Relaxed structures: Sr3Pd7Ag2

In Sr3Pd7Ag2, one Ag atom in 6 was replaced by Ni or Au. All runs used one cell of 36 atoms, in which the atoms and the lattice relaxed.

Sr3Pd7Ag2 (C2/m), relaxed in r2SCAN:
{"group": "C2/m", "cell": {"a": 9.6, "b": 5.542, "c": 9.525, "beta": 109.63}, "sites": [["Ag", "4i", 0.1668, 0.5, 0.0003], ["Pd", "2d", 0, 0.5, 0.5], ["Pd", "4i", 0.0845, 0.5, 0.2515], ["Pd", "8j", 0.1664, 0.249, 0.7484], ["Sr", "2a", 0, 0, 0], ["Sr", "4i", 0.1396, 0, 0.4187]]}

Sr3Pd7Ag2 (C2/m), relaxed in PBEsol:
{"group": "C2/m", "cell": {"a": 9.493, "b": 5.481, "c": 9.447, "beta": 109.58}, "sites": [["Ag", "4i", 0.1667, 0.5, 0.0002], ["Pd", "2d", 0, 0.5, 0.5], ["Pd", "4i", 0.0846, 0.5, 0.2518], ["Pd", "8j", 0.1663, 0.2491, 0.7482], ["Sr", "2a", 0, 0, 0], ["Sr", "4i", 0.1399, 0, 0.4197]]}

Sr3Pd7Ag2 (C2/m), relaxed in HSE06:
{"group": "C2/m", "cell": {"a": 9.657, "b": 5.573, "c": 9.554, "beta": 109.7}, "sites": [["Ag", "4i", 0.1668, 0.5, 0.0002], ["Pd", "2d", 0, 0.5, 0.5], ["Pd", "4i", 0.0847, 0.5, 0.2521], ["Pd", "8j", 0.1663, 0.249, 0.7478], ["Sr", "2a", 0, 0, 0], ["Sr", "4i", 0.1392, 0, 0.4176]]}

Ni substituting for Ag in Sr3Pd7Ag2 (C2/m), 1 in 6, spin-polarized, relaxed in r2SCAN:
36
Lattice="2.7692 -1.5988 -8.9177 0.0065 -9.5798 -0.0003 -8.3061 4.7955 0.0006" pbc="T T T"
Ag 2.76 -7.992 -8.912
Ag 2.673 -4.851 -8.91
Ag -2.762 -4.674 -8.909
Ag 0.002 -3.179 -8.911
Sr -5.444 3.143 -8.907
Pd -2.763 -6.407 -6.806
Pd -4.132 0.812 -6.806
Pd -1.399 0.808 -6.804
Pd 1.382 -8.791 -6.644
Pd -4.143 -4.007 -6.644
Pd -1.378 -3.999 -6.645
Pd 1.405 -3.988 -6.644
Pd -5.526 -1.592 -6.645
Pd 0.004 -1.586 -6.644
Sr -0.008 -6.398 -5.202
Sr -2.763 -1.578 -5.202
Sr -5.519 3.187 -5.156
Pd -2.786 1.609 -4.511
Pd -5.532 -3.214 -4.427
Pd 0.024 -3.182 -4.428
Sr -2.763 -4.785 -3.733
Sr -5.537 0.001 -3.732
Sr 0.005 -0.003 -3.727
Pd -1.378 -7.176 -2.279
Pd -2.774 -0.003 -2.279
Pd 0.012 -4.802 -2.25
Pd -6.931 -2.394 -2.244
Pd -4.135 -2.393 -2.249
Pd -1.386 -2.38 -2.244
Pd -4.167 2.406 -2.16
Pd -5.529 -4.812 -2.131
Pd -6.897 2.41 -2.131
Sr -2.864 -4.843 -0.012
Sr -5.537 0.118 -0.012
Ag -2.675 1.544 -0.006
Ni -5.575 3.219 -0.024

Ni substituting for Ag in Sr3Pd7Ag2 (C2/m), 1 in 6, spin-polarized, relaxed in PBEsol:
36
Lattice="2.7353 -1.5792 -8.8552 0.0003 -9.4682 -0.0012 -8.2002 4.7344 0.0024" pbc="T T T"
Ag 2.722 -7.9 -8.85
Ag 2.64 -4.792 -8.847
Ag -2.729 -4.624 -8.846
Ag 0.003 -3.141 -8.849
Sr -5.357 3.093 -8.843
Pd -2.732 -6.334 -6.746
Pd -4.08 0.799 -6.745
Pd -1.384 0.799 -6.746
Pd 1.359 -8.686 -6.6
Pd -4.095 -3.96 -6.598
Pd -1.364 -3.95 -6.597
Pd 1.382 -3.942 -6.599
Pd -5.461 -1.578 -6.596
Pd 0.002 -1.567 -6.599
Sr -0.015 -6.323 -5.154
Sr -2.731 -1.559 -5.153
Sr -5.448 3.145 -5.11
Pd -2.749 1.587 -4.471
Pd -5.467 -3.183 -4.398
Pd 0.023 -3.142 -4.399
Sr -2.735 -4.733 -3.717
Sr -5.469 0.001 -3.716
Sr 0.008 -0.004 -3.708
Pd -1.367 -7.092 -2.262
Pd -2.742 -0.003 -2.261
Pd 0.004 -4.745 -2.236
Pd -6.848 -2.369 -2.232
Pd -4.088 -2.365 -2.235
Pd -1.372 -2.354 -2.233
Pd -4.115 2.376 -2.15
Pd -5.464 -4.754 -2.121
Pd -6.815 2.375 -2.12
Sr -2.838 -4.787 -0.011
Sr -5.473 0.117 -0.01
Ag -2.645 1.527 -0.005
Ni -5.456 3.15 -0.03

Au substituting for Ag in Sr3Pd7Ag2 (C2/m), 1 in 6, relaxed in r2SCAN:
36
Lattice="2.7704 -1.5995 -8.9764 0.0006 -9.5967 0.0001 -8.3119 4.7989 -0.0003" pbc="T T T"
Ag -2.771 -4.756 -8.972
Ag 2.734 -4.819 -8.972
Ag 0.038 -0.022 -8.975
Sr -5.506 3.179 -8.972
Pd 1.383 -8.803 -6.709
Pd -2.77 -6.389 -6.733
Pd -4.15 -3.998 -6.71
Pd -1.39 -3.997 -6.71
Pd 1.388 -4.003 -6.71
Pd -5.545 -1.595 -6.71
Pd 0.004 -1.594 -6.709
Pd -4.163 0.795 -6.733
Pd -1.377 0.795 -6.734
Sr -0.005 -6.401 -5.219
Sr -2.77 -1.593 -5.219
Sr -5.536 3.196 -5.21
Pd -5.541 -3.201 -4.483
Pd 0.002 -3.197 -4.482
Pd -2.773 1.601 -4.495
Sr -2.77 -4.796 -3.76
Sr -5.543 -0.001 -3.76
Sr 0.001 -0.001 -3.757
Pd -1.377 -7.195 -2.267
Pd -5.54 -4.799 -2.252
Pd -0.003 -4.807 -2.261
Pd -6.934 -2.392 -2.26
Pd -4.15 -2.392 -2.261
Pd -1.394 -2.396 -2.26
Pd -2.769 -0.008 -2.267
Pd -6.925 2.399 -2.253
Pd -4.156 2.4 -2.257
Ag -0.003 -6.4 -0.001
Sr -2.804 -4.816 -0.001
Ag -2.77 -1.595 -0.001
Sr -5.543 0.038 -0.001
Au -5.539 3.198 -0.013

Au substituting for Ag in Sr3Pd7Ag2 (C2/m), 1 in 6, relaxed in PBEsol:
36
Lattice="2.7401 -1.582 -8.9063 -0.0004 -9.4919 -0.0001 -8.2197 4.7456 0.0003" pbc="T T T"
Ag 2.711 -4.762 -8.903
Ag -2.741 -4.713 -8.903
Ag 0.03 -0.017 -8.905
Sr -5.453 3.148 -8.902
Pd 1.368 -8.707 -6.657
Pd -2.74 -6.321 -6.677
Pd -4.105 -3.955 -6.657
Pd -1.375 -3.954 -6.657
Pd 1.373 -3.96 -6.657
Pd -5.483 -1.578 -6.657
Pd 0.004 -1.578 -6.656
Pd -4.116 0.787 -6.677
Pd -1.363 0.787 -6.677
Sr -0.004 -6.331 -5.169
Sr -2.74 -1.577 -5.169
Sr -5.475 3.161 -5.161
Pd -2.742 1.583 -4.458
Pd -5.48 -3.167 -4.448
Pd 0.002 -3.163 -4.449
Sr -2.74 -4.744 -3.738
Sr -5.482 -0.001 -3.738
Sr 0.001 -0.001 -3.736
Pd -1.363 -7.117 -2.249
Pd -0.003 -4.754 -2.245
Pd -5.48 -4.747 -2.236
Pd -6.856 -2.367 -2.245
Pd -4.105 -2.367 -2.245
Pd -1.378 -2.37 -2.245
Pd -2.738 -0.007 -2.249
Pd -6.849 2.373 -2.236
Pd -4.11 2.373 -2.24
Ag -0.002 -6.33 0
Sr -2.765 -4.759 -0.001
Ag -2.739 -1.579 0
Sr -5.481 0.028 -0.001
Au -5.477 3.162 -0.011

Au substituting for Ag in Sr3Pd7Ag2 (C2/m), 1 in 6, relaxed in HSE06:
36
Lattice="2.7869 -1.609 -8.9994 0.0016 -9.65 -0.0003 -8.3595 4.8264 0.0005" pbc="T T T"
Ag -2.785 -4.784 -8.996
Ag 2.752 -4.847 -8.996
Sr -5.531 3.194 -8.993
Pd -2.785 -6.426 -6.75
Pd -4.186 0.801 -6.75
Pd -1.386 0.8 -6.752
Pd 1.392 -8.853 -6.72
Pd -4.172 -4.02 -6.722
Pd -1.398 -4.019 -6.72
Pd 1.397 -4.026 -6.722
Pd -5.576 -1.603 -6.72
Pd 0.005 -1.603 -6.72
Sr -0.005 -6.437 -5.243
Sr -2.786 -1.601 -5.243
Sr -5.567 3.214 -5.233
Pd -5.572 -3.221 -4.492
Pd 0.005 -3.214 -4.493
Pd -2.79 1.611 -4.509
Sr -2.785 -4.821 -3.758
Sr -5.575 -0.001 -3.758
Sr 0.003 -0.002 -3.754
Pd -1.384 -7.235 -2.28
Pd -5.57 -4.827 -2.259
Pd -0.002 -4.834 -2.272
Pd -6.973 -2.405 -2.27
Pd -4.172 -2.404 -2.272
Pd -1.402 -2.409 -2.27
Pd -2.784 -0.007 -2.279
Pd -6.963 2.413 -2.258
Pd -4.18 2.414 -2.264
Ag -0.003 -6.436 0
Sr -2.824 -4.844 -0.001
Ag -2.786 -1.603 0
Sr -5.575 0.044 -0.001
Ag -2.749 1.587 0.001
Au -5.57 3.216 -0.014
